Relaxed structures: In3GaSe2S2

In In3GaSe2S2, one Se atom in 6 (next to 1 Ga and 2 In) was replaced by P, I or Bi. All runs used one cell of 24 atoms, in which the atoms and the lattice relaxed.

In3GaSe2S2 (Cm), relaxed in rVV10:
{"group": "Cm", "cell": {"a": 11.507, "b": 4.011, "c": 9.509, "beta": 110.32}, "sites": [["Ga", "2a", 0.1229, 0, 0.9738], ["In", "2a", 0.1078, 0, 0.4715], ["In", "2a", 0.3834, 0.5, 0.521], ["In", "2a", 0.3969, 0.5, 0.0091], ["S", "2a", 0.1554, 0.5, 0.8419], ["S", "2a", 0.158, 0.5, 0.3286], ["Se", "2a", 0.3372, 0, 0.6852], ["Se", "2a", 0.3383, 0, 0.1688]]}

In3GaSe2S2 (Cm), relaxed in r2SCAN+D4:
{"group": "Cm", "cell": {"a": 11.242, "b": 3.914, "c": 9.691, "beta": 110.21}, "sites": [["Ga", "2a", 0.123, 0, 0.9717], ["In", "2a", 0.1059, 0, 0.4689], ["In", "2a", 0.3842, 0.5, 0.5261], ["In", "2a", 0.3983, 0.5, 0.0101], ["S", "2a", 0.1574, 0.5, 0.8464], ["S", "2a", 0.1604, 0.5, 0.3345], ["Se", "2a", 0.3337, 0, 0.6806], ["Se", "2a", 0.337, 0, 0.1616]]}

In3GaSe2S2 (Cm), relaxed in HSE06+D3(BJ):
{"group": "Cm", "cell": {"a": 11.278, "b": 3.889, "c": 9.006, "beta": 110.91}, "sites": [["Ga", "2a", 0.1221, 0, 0.9752], ["In", "2a", 0.1086, 0, 0.4746], ["In", "2a", 0.383, 0.5, 0.5171], ["In", "2a", 0.3967, 0.5, 0.0074], ["S", "2a", 0.1547, 0.5, 0.839], ["S", "2a", 0.1561, 0.5, 0.3244], ["Se", "2a", 0.3392, 0, 0.173], ["Se", "2a", 0.3395, 0, 0.6894]]}

P substituting for Se (next to 1 Ga and 2 In) in In3GaSe2S2 (Cm), 1 in 6, relaxed in r2SCAN+D3(BJ):
24
Lattice="5.777 5.8997 0.1668 -5.777 5.8997 -0.1668 -3.1566 0 8.0258" pbc="T T T"
In -4.614 5.9 -0.032
Ga -1.473 3.915 0.125
Ga -1.473 7.885 0.125
Ga 4.241 5.9 0.161
S -2.323 1.963 1.227
S -2.323 9.836 1.227
S -2.307 5.9 1.276
Se 0.734 2.028 2.569
Se 0.79 5.9 2.594
Se 0.734 9.771 2.569
In -2.927 3.921 3.94
In -5.931 5.9 3.905
In -2.927 7.878 3.94
In 2.883 5.9 4.181
In -0.187 4.023 4.276
In -0.187 7.776 4.276
S -3.83 5.9 5.312
S -3.793 1.977 5.388
S -3.793 9.822 5.388
P -0.702 5.9 6.619
Se -0.725 1.934 6.687
Se -0.725 9.865 6.687
In -1.934 4.023 7.922
In -1.934 7.777 7.922

P substituting for Se (next to 1 Ga and 2 In) in In3GaSe2S2 (Cm), 1 in 6, relaxed in rVV10:
24
Lattice="5.8765 6.0364 0.161 -5.8765 6.0364 -0.161 -3.2244 0 8.2106" pbc="T T T"
In -4.69 6.036 -0.034
Ga -1.503 4.005 0.134
Ga -1.503 8.068 0.134
Ga 4.293 6.036 0.159
S -2.352 2.012 1.28
S -2.333 6.036 1.318
S -2.352 10.06 1.28
Se 0.735 2.066 2.622
Se 0.791 6.036 2.638
Se 0.735 10.007 2.622
In -2.988 4.012 4.047
In -6.035 6.036 4.011
In -2.988 8.061 4.047
In -0.189 4.103 4.34
In 2.921 6.036 4.271
In -0.189 7.97 4.34
S -3.867 2.016 5.518
S -3.895 6.036 5.452
S -3.867 10.056 5.518
Se -0.757 1.98 6.824
P -0.745 6.036 6.77
Se -0.757 10.093 6.824
In -1.966 4.116 8.1
In -1.966 7.957 8.1

P substituting for Se (next to 1 Ga and 2 In) in In3GaSe2S2 (Cm), 1 in 6, relaxed in r2SCAN+D4:
24
Lattice="5.7626 5.9131 0.1537 -5.7626 5.9131 -0.1537 -3.1704 0 8.1441" pbc="T T T"
In -4.594 5.913 -0.053
Ga -1.474 3.925 0.144
Ga -1.474 7.901 0.144
Ga 4.222 5.913 0.166
S -2.318 1.968 1.239
S -2.318 9.859 1.239
S -2.303 5.913 1.288
Se 0.745 2.031 2.614
Se 0.797 5.913 2.642
Se 0.745 9.796 2.614
In -5.926 5.913 3.933
In -2.935 3.932 4.049
In -2.935 7.894 4.049
In -0.19 4.023 4.283
In 2.861 5.913 4.272
In -0.19 7.803 4.283
S -3.857 5.913 5.394
S -3.817 1.98 5.471
S -3.817 9.846 5.471
P -0.722 5.913 6.726
Se -0.742 1.939 6.793
Se -0.742 9.887 6.793
In -1.944 4.03 8.015
In -1.944 7.797 8.015

I substituting for Se (next to 1 Ga and 2 In) in In3GaSe2S2 (Cm), 1 in 6, relaxed in r2SCAN+D3(BJ):
24
Lattice="5.8234 5.9629 0.086 -5.8234 5.9629 -0.086 -3.3104 0 8.4752" pbc="T T T"
Ga -1.552 3.985 0.134
Ga -1.552 7.941 0.134
In 1.147 3.765 0.267
In 1.147 8.161 0.267
Ga 4.437 5.963 0.452
S -2.308 1.98 1.346
S -2.314 5.963 1.294
S -2.308 9.946 1.346
Se 0.811 1.954 2.649
Se 0.781 5.963 2.627
Se 0.811 9.972 2.649
In -0.22 3.947 4.11
In -0.22 7.979 4.11
In -6.071 5.963 4.156
In -2.982 3.972 4.313
In -2.982 7.954 4.313
In 2.801 5.963 4.372
S -4.003 1.998 5.578
S -3.987 5.963 5.609
S -4.003 9.928 5.578
I -0.887 5.963 6.989
Se -0.904 2.019 7.056
Se -0.904 9.907 7.056
In -7.844 5.963 8.346

I substituting for Se (next to 1 Ga and 2 In) in In3GaSe2S2 (Cm), 1 in 6, relaxed in rVV10:
24
Lattice="5.9581 6.1262 0.1119 -5.9581 6.1262 -0.1119 -3.3483 0 8.4134" pbc="T T T"
Ga -1.571 4.096 0.071
Ga -1.571 8.156 0.071
In 1.191 3.886 0.303
In 1.191 8.366 0.303
Ga 4.558 6.126 0.454
S -2.339 2.04 1.348
S -2.34 6.126 1.28
S -2.339 10.212 1.348
Se 0.792 1.986 2.632
Se 0.757 6.126 2.596
Se 0.792 10.266 2.632
In -0.215 4.04 4.152
In -3.044 4.08 4.227
In -6.216 6.126 4.25
In -3.044 8.173 4.227
In -0.215 8.213 4.152
In 2.866 6.126 4.305
S -4.042 2.053 5.552
S -4.013 6.126 5.6
S -4.042 10.199 5.552
I -0.874 6.126 6.903
Se -0.902 2.078 6.951
Se -0.902 10.175 6.951
In -7.962 6.126 8.275

I substituting for Se (next to 1 Ga and 2 In) in In3GaSe2S2 (Cm), 1 in 6, relaxed in r2SCAN+D4:
24
Lattice="5.7857 5.9776 0.055 -5.7857 5.9776 -0.055 -3.3372 0 8.6888" pbc="T T T"
In 1.147 3.792 0.235
Ga -1.559 3.996 0.204
Ga -1.559 7.96 0.204
In 1.147 8.163 0.235
Ga 4.399 5.978 0.455
S -2.3 1.977 1.384
S -2.32 5.978 1.352
S -2.3 9.978 1.384
Se 0.811 1.977 2.703
Se 0.789 5.978 2.708
Se 0.811 9.978 2.703
In -0.234 3.969 4.154
In -6.045 5.978 4.158
In -0.234 7.986 4.154
In -2.989 3.981 4.464
In 2.765 5.978 4.514
In -2.989 7.974 4.464
S -4.02 2.006 5.714
S -4.032 5.978 5.713
S -4.02 9.949 5.714
I -0.913 5.978 7.153
Se -0.942 2.02 7.274
Se -0.942 9.935 7.274
In -7.845 5.978 8.571

I substituting for Se (next to 1 Ga and 2 In) in In3GaSe2S2 (Cm), 1 in 6, relaxed in HSE06+D3(BJ):
24
Lattice="5.8243 5.8883 0.1121 -5.8243 5.8883 -0.1121 -3.2665 0 8.0472" pbc="T T T"
Ga -1.517 3.936 0.045
Ga -1.517 7.841 0.045
In 1.148 3.735 0.288
In 1.148 8.041 0.288
Ga 4.461 5.888 0.427
S -2.301 5.888 1.228
S -2.295 1.965 1.297
S -2.295 9.812 1.297
Se 0.795 1.895 2.507
Se 0.756 5.888 2.453
Se 0.795 9.882 2.507
In -2.96 3.92 4.046
In -0.217 3.879 3.969
In -2.96 7.857 4.046
In -0.217 7.898 3.969
In -6.083 5.888 4.104
In 2.817 5.888 4.104
S -3.968 1.971 5.336
S -3.968 9.806 5.336
S -3.914 5.888 5.401
Se -0.865 1.999 6.629
I -0.842 5.888 6.606
Se -0.865 9.778 6.629
In -7.801 5.888 7.914

Bi substituting for Se (next to 1 Ga and 2 In) in In3GaSe2S2 (Cm), 1 in 6, spin-polarized, relaxed in r2SCAN+D3(BJ):
24
Lattice="5.674 5.8107 -0.0316 -5.674 5.8107 0.0316 -3.4043 0 9.301" pbc="T T T"
In 1.122 3.94 0.03
In 1.122 7.681 0.03
In -4.46 5.811 0.055
Ga 4.243 5.811 0.268
Ga -1.538 3.829 0.356
Ga -1.538 7.792 0.356
S -2.328 1.888 1.498
S -2.294 5.811 1.498
S -2.328 9.733 1.498
Se 0.791 1.94 2.927
Se 0.791 9.681 2.927
Se 0.802 5.811 2.968
In -0.298 3.869 4.366
In -5.983 5.811 4.37
In -0.298 7.752 4.366
In -3.001 3.882 4.858
In 2.683 5.811 4.883
In -3.001 7.74 4.858
S -4.058 1.959 6.128
S -4.097 5.811 6.102
S -4.058 9.662 6.128
Bi -0.859 5.811 7.45
Se -1.027 1.988 7.895
Se -1.027 9.633 7.895

Bi substituting for Se (next to 1 Ga and 2 In) in In3GaSe2S2 (Cm), 1 in 6, spin-polarized, relaxed in rVV10:
24
Lattice="5.8086 5.9569 0 -5.8086 5.9569 0 -3.4338 0 9.1805" pbc="T T T"
In 1.163 4.029 0.017
In -4.563 5.957 0.023
In 1.163 7.885 0.017
Ga -1.569 3.927 0.323
Ga 4.33 5.957 0.284
Ga -1.569 7.987 0.323
S -2.374 1.955 1.511
S -2.336 5.957 1.496
S -2.374 9.959 1.511
Se 0.799 1.976 2.877
Se 0.836 5.957 2.908
Se 0.799 9.938 2.877
In -0.284 3.968 4.337
In -0.284 7.946 4.337
In -6.098 5.957 4.371
In -3.055 3.966 4.771
In -3.055 7.948 4.771
In 2.765 5.957 4.855
S -4.125 2.005 6.094
S -4.12 5.957 6.071
S -4.125 9.909 6.094
Bi -0.846 5.957 7.307
Se -0.99 2.024 7.725
Se -0.99 9.89 7.725

Bi substituting for Se (next to 1 Ga and 2 In) in In3GaSe2S2 (Cm), 1 in 6, spin-polarized, relaxed in r2SCAN+D4:
24
Lattice="5.6638 5.8109 -0.042 -5.6638 5.8109 0.042 -3.4143 0 9.4522" pbc="T T T"
In 1.12 3.946 0.024
In 1.12 7.676 0.024
In -4.452 5.811 0.069
Ga 4.231 5.811 0.269
Ga -1.538 3.829 0.375
Ga -1.538 7.793 0.375
S -2.328 1.886 1.513
S -2.292 5.811 1.517
S -2.328 9.736 1.513
Se 0.791 1.94 2.987
Se 0.798 5.811 3.025
Se 0.791 9.681 2.987
In -0.302 3.869 4.42
In -5.979 5.811 4.431
In -0.302 7.753 4.42
In -3.003 3.884 4.947
In -3.003 7.738 4.947
In 2.669 5.811 4.951
S -4.064 1.956 6.208
S -4.106 5.811 6.184
S -4.064 9.665 6.208
Bi -0.867 5.811 7.585
Se -1.043 1.989 8.047
Se -1.043 9.633 8.047

Bi substituting for Se (next to 1 Ga and 2 In) in In3GaSe2S2 (Cm), 1 in 6, spin-polarized, relaxed in HSE06+D3(BJ):
24
Lattice="5.6878 5.7737 0.0049 -5.6878 5.7737 -0.0049 -3.3562 0 8.6714" pbc="T T T"
In 1.124 3.892 0.059
In 1.124 7.656 0.059
Ga -1.527 3.808 0.283
Ga 4.281 5.774 0.271
Ga -1.527 7.74 0.283
S -2.322 1.89 1.442
S -2.301 5.774 1.419
S -2.322 9.657 1.442
Se 0.779 1.92 2.682
Se 0.805 5.774 2.722
Se 0.779 9.627 2.682
In -0.284 3.842 4.136
In -5.98 5.774 4.139
In -0.284 7.705 4.136
In -2.985 3.848 4.486
In -2.985 7.699 4.486
In 2.711 5.774 4.572
S -4.02 1.951 5.788
S -4.042 5.774 5.762
S -4.02 9.596 5.788
Bi -0.822 5.774 6.902
Se -0.965 1.982 7.259
Se -0.965 9.566 7.259
In -7.817 5.774 8.655
